Computed properties of VMo3N4 (P-3m1)

The starting structure is that of MoN (P6_3/mmc), with 1/4 of the Mo replaced by V in one ordered arrangement.

PBE: plane-wave DFT (GPAW), gave the structure
MACE-MPA-0: machine-learned potential, relaxed for itself
LAK: meta-GGA DFT (VASP), relaxed for itself
LDA: plane-wave DFT (VASP), relaxed for itself

Computing times, on virtual CPUs of a shared server
Method | k-points | One run
PBE (GPAW) | 16×16×4 | 2.1 min on 6 CPUs
LDA (VASP) | 16×16×4 | not given
LAK (VASP) | 16×16×4 | not given
MACE-MPA-0 | n/a | under 1 s on 1 CPU
One run is the wall time to compute the 8-atom cell from scratch, at fixed geometry with those k-points, plus any analysis of its bands, orbitals and charges, which differs between methods.

The density of states is a broadened average over interpolated bands, and can be 20% or more from the value at the Fermi level itself.

data_VMo3N4
_symmetry_space_group_name_H-M 'P-3m1'
_symmetry_Int_Tables_number 164
_cell_length_a 2.841
_cell_length_b 2.841
_cell_length_c 11.167
_cell_angle_alpha 90
_cell_angle_beta 90
_cell_angle_gamma 120
loop_
_atom_site_label
_atom_site_fract_x
_atom_site_fract_y
_atom_site_fract_z
N1 0.6667 0.3333 0.3676
N2 0.6667 0.3333 0.1197
V1 0 0 0
Mo1 0 0 0.2439
Mo2 0 0 0.5

Property | PBE | MACE-MPA-0 | LAK | LDA
Formation energy (eV/atom) | −0.568 | −0.567 | −0.620 | −1.019
Volume per atom (Å³) | 9.76 | 9.73 | 9.97 | 9.36
Bulk modulus (GPa) | n/a | 406 | n/a | n/a
Density of states at E_F (states/eV per atom) | 0.44 | n/a | 0.42 | 0.41

It has no band gap in PBE, and the states at the Fermi level are mainly Mo d and V d.

At 0 K, MACE-MPA-0 finds no imaginary vibration in a supercell of 32 atoms.